Relaxed structures: C

The amount of Cl in C was varied, by putting it in place of one C atom in cells of 64, 32 and 16 atoms. In each cell the atoms and the lattice relaxed.

Cl substituting for C in C (R-3m), 1.56% Cl, relaxed in r2SCAN+rVV10 (our DFT code) (doubtful: the cell's symmetry or starting geometry may have kept it from a lower structure):
{"group": "R3m", "cell": {"a": 9.856, "c": 20.364}, "sites": [["C", "3a", 0, 0, 0.1671], ["C", "3a", 0, 0, 0.3381], ["C", "3a", 0, 0, 0.8323], ["C", "9b", 0.0002, 0.5001, 0.8327], ["C", "9b", 0.0006, 0.5003, 0.6705], ["C", "9b", 0.083, 0.1661, 0.3381], ["C", "9b", 0.0831, 0.1662, 0.0014], ["C", "9b", 0.0833, 0.1667, 0.8326], ["C", "9b", 0.0835, 0.167, 0.498], ["C", "9b", 0.1658, 0.0829, 0.0005], ["C", "9b", 0.1666, 0.0833, 0.1669], ["C", "9b", 0.1668, 0.3337, 0.4988], ["C", "9b", 0.167, 0.0835, 0.4979], ["C", "9b", 0.1677, 0.3355, 0.666], ["C", "9b", 0.1839, 0.092, 0.6667], ["C", "18c", 0.0001, 0.25, 0.8327], ["C", "18c", 0.0012, 0.254, 0.6674], ["C", "18c", 0.0834, 0.4167, 0.8331], ["C", "18c", 0.0854, 0.417, 0.0043], ["Cl", "3a", 0, 0, 0.6275]]}

Cl substituting for C in C (R-3m), 1.56% Cl, relaxed in rVV10 (our DFT code) (doubtful: the cell's symmetry or starting geometry may have kept it from a lower structure):
{"group": "R3m", "cell": {"a": 9.917, "c": 20.568}, "sites": [["C", "3a", 0, 0, 0.1671], ["C", "3a", 0, 0, 0.3378], ["C", "3a", 0, 0, 0.8325], ["C", "9b", 0.0003, 0.5001, 0.8326], ["C", "9b", 0.0006, 0.5003, 0.6704], ["C", "9b", 0.083, 0.166, 0.3379], ["C", "9b", 0.0831, 0.1662, 0.0014], ["C", "9b", 0.0833, 0.1667, 0.8328], ["C", "9b", 0.0835, 0.167, 0.4979], ["C", "9b", 0.1658, 0.0829, 0.0006], ["C", "9b", 0.1666, 0.0833, 0.1669], ["C", "9b", 0.1668, 0.3337, 0.4988], ["C", "9b", 0.167, 0.0835, 0.4978], ["C", "9b", 0.1677, 0.3354, 0.6662], ["C", "9b", 0.1842, 0.0921, 0.6667], ["C", "18c", 0.0001, 0.25, 0.8328], ["C", "18c", 0.0011, 0.2541, 0.6675], ["C", "18c", 0.0834, 0.4167, 0.8331], ["C", "18c", 0.0855, 0.4171, 0.0042], ["Cl", "3a", 0, 0, 0.6263]]}

Cl substituting for C in C (R-3m), 1.56% Cl, relaxed in SCAN+rVV10 (VASP) (doubtful: the cell's symmetry or starting geometry may have kept it from a lower structure):
{"group": "R3m", "cell": {"a": 9.847, "c": 20.377}, "sites": [["C", "3a", 0, 0, 0.3325], ["C", "3a", 0, 0, 0.6674], ["C", "3a", 0, 0, 0.838], ["C", "9b", 0.0003, 0.5001, 0.3329], ["C", "9b", 0.0006, 0.5003, 0.1703], ["C", "9b", 0.083, 0.1661, 0.8379], ["C", "9b", 0.0831, 0.1662, 0.5013], ["C", "9b", 0.0833, 0.1667, 0.3328], ["C", "9b", 0.0835, 0.167, 0.9981], ["C", "9b", 0.1657, 0.0829, 0.5004], ["C", "9b", 0.1666, 0.0833, 0.6673], ["C", "9b", 0.1668, 0.3337, 0.9989], ["C", "9b", 0.167, 0.0835, 0.998], ["C", "9b", 0.1677, 0.3355, 0.1658], ["C", "9b", 0.1839, 0.092, 0.1664], ["C", "18c", 0.0001, 0.25, 0.3328], ["C", "18c", 0.0012, 0.2541, 0.1671], ["C", "18c", 0.0834, 0.4167, 0.3333], ["C", "18c", 0.0854, 0.417, 0.5041], ["Cl", "3a", 0, 0, 0.1276]]}

Cl substituting for C in C (R-3m), 1.56% Cl, relaxed in LDA (SIESTA) (doubtful: the cell's symmetry or starting geometry may have kept it from a lower structure):
{"group": "R3m", "cell": {"a": 9.928, "c": 19.271}, "sites": [["C", "3a", 0, 0, 0.3317], ["C", "3a", 0, 0, 0.6672], ["C", "3a", 0, 0, 0.8369], ["C", "9b", 0.0003, 0.5001, 0.3325], ["C", "9b", 0.0007, 0.5003, 0.1701], ["C", "9b", 0.083, 0.1661, 0.8374], ["C", "9b", 0.0832, 0.1663, 0.5014], ["C", "9b", 0.0833, 0.1667, 0.3323], ["C", "9b", 0.0835, 0.167, 0.9975], ["C", "9b", 0.1658, 0.0829, 0.5007], ["C", "9b", 0.1666, 0.0833, 0.667], ["C", "9b", 0.1669, 0.3337, 0.9986], ["C", "9b", 0.1671, 0.0836, 0.9974], ["C", "9b", 0.1677, 0.3354, 0.1667], ["C", "9b", 0.1812, 0.0906, 0.1689], ["C", "18c", 0.0001, 0.25, 0.3325], ["C", "18c", 0.0012, 0.2537, 0.1683], ["C", "18c", 0.0834, 0.4167, 0.3331], ["C", "18c", 0.0852, 0.417, 0.5039], ["Cl", "3a", 0, 0, 0.1261]]}

Cl substituting for C in C (R-3m), 3.12% Cl, spin-polarized, relaxed in r2SCAN+rVV10 (our DFT code) (doubtful: the cell's symmetry or starting geometry may have kept it from a lower structure):
{"group": "R3m", "cell": {"a": 9.892, "c": 10.223}, "sites": [["C", "3a", 0, 0, 0.5776], ["C", "9b", 0.0001, 0.5, 0.9126], ["C", "9b", 0.083, 0.166, 0.5769], ["C", "9b", 0.0833, 0.1666, 0.2509], ["C", "9b", 0.1664, 0.0832, 0.2527], ["C", "9b", 0.1675, 0.335, 0.9182], ["C", "9b", 0.1832, 0.0916, 0.9133], ["C", "18c", 0.0008, 0.2538, 0.9149], ["C", "18c", 0.0855, 0.4171, 0.244], ["Cl", "3a", 0, 0, 0.9954]]}

Cl substituting for C in C (R-3m), 3.12% Cl, spin-polarized, relaxed in rVV10 (our DFT code) (doubtful: the cell's symmetry or starting geometry may have kept it from a lower structure):
{"group": "R3m", "cell": {"a": 9.954, "c": 10.36}, "sites": [["C", "3a", 0, 0, 0.8274], ["C", "9b", 0.0001, 0.5, 0.1626], ["C", "9b", 0.083, 0.1659, 0.8267], ["C", "9b", 0.0833, 0.1667, 0.5013], ["C", "9b", 0.1664, 0.0832, 0.5031], ["C", "9b", 0.1675, 0.335, 0.1681], ["C", "9b", 0.1837, 0.0918, 0.163], ["C", "18c", 0.0007, 0.2537, 0.1645], ["C", "18c", 0.0856, 0.4172, 0.4938], ["Cl", "3a", 0, 0, 0.2481]]}

Cl substituting for C in C (R-3m), 3.12% Cl, spin-polarized, relaxed in LDA (SIESTA) (doubtful: the cell's symmetry or starting geometry may have kept it from a lower structure):
{"group": "R3m", "cell": {"a": 9.961, "c": 9.644}, "sites": [["C", "3a", 0, 0, 0.8292], ["C", "9b", 0.083, 0.1661, 0.8278], ["C", "9b", 0.0833, 0.1667, 0.5007], ["C", "9b", 0.1666, 0.0833, 0.5033], ["C", "9b", 0.1667, 0.3334, 0.4963], ["C", "9b", 0.1675, 0.335, 0.168], ["C", "9b", 0.1812, 0.0906, 0.161], ["C", "18c", 0.0009, 0.2535, 0.1643], ["C", "18c", 0.0853, 0.4172, 0.4944], ["Cl", "3a", 0, 0, 0.248]]}

Cl substituting for C in C (R-3m), 6.25% Cl, relaxed in r2SCAN+rVV10 (our DFT code) (doubtful: the cell's symmetry or starting geometry may have kept it from a lower structure):
{"group": "R3m", "cell": {"a": 4.908, "c": 25.79}, "sites": [["C", "3a", 0, 0, 0.0706], ["C", "3a", 0, 0, 0.4041], ["C", "3a", 0, 0, 0.6064], ["C", "9b", 0.1667, 0.3333, 0.7373], ["C", "9b", 0.1667, 0.3334, 0.4041], ["C", "9b", 0.1684, 0.3367, 0.2727], ["C", "9b", 0.1737, 0.3474, 0.9391], ["Cl", "3a", 0, 0, 0.8594]]}

Cl substituting for C in C (R-3m), 6.25% Cl, relaxed in rVV10 (our DFT code) (doubtful: the cell's symmetry or starting geometry may have kept it from a lower structure):
{"group": "R3m", "cell": {"a": 4.939, "c": 26.063}, "sites": [["C", "3a", 0, 0, 0.0707], ["C", "3a", 0, 0, 0.4043], ["C", "3a", 0, 0, 0.6065], ["C", "9b", 0.0001, 0.5, 0.4042], ["C", "9b", 0.0001, 0.5, 0.071], ["C", "9b", 0.1683, 0.3366, 0.2727], ["C", "9b", 0.1742, 0.3484, 0.939], ["Cl", "3a", 0, 0, 0.8578]]}

Cl substituting for C in C (R-3m), 6.25% Cl, relaxed in SCAN+rVV10 (VASP) (doubtful: the cell's symmetry or starting geometry may have kept it from a lower structure):
{"group": "R3m", "cell": {"a": 4.903, "c": 25.731}, "sites": [["C", "3a", 0, 0, 0.0958], ["C", "3a", 0, 0, 0.4292], ["C", "3a", 0, 0, 0.8938], ["C", "9b", 0.0001, 0.5, 0.4292], ["C", "9b", 0.0035, 0.5018, 0.5608], ["C", "9b", 0.0138, 0.5069, 0.8943], ["C", "9b", 0.1667, 0.3334, 0.4292], ["Cl", "3a", 0, 0, 0.6406]]}

Cl substituting for C in C (R-3m), 6.25% Cl, relaxed in LDA (SIESTA) (doubtful: the cell's symmetry or starting geometry may have kept it from a lower structure):
{"group": "R3m", "cell": {"a": 4.945, "c": 24.218}, "sites": [["C", "3a", 0, 0, 0.1059], ["C", "3a", 0, 0, 0.5707], ["C", "3a", 0, 0, 0.9043], ["C", "9b", 0.1667, 0.3334, 0.2375], ["C", "9b", 0.1667, 0.3334, 0.9042], ["C", "9b", 0.1682, 0.3364, 0.7724], ["C", "9b", 0.1705, 0.3411, 0.4384], ["Cl", "3a", 0, 0, 0.3617]]}
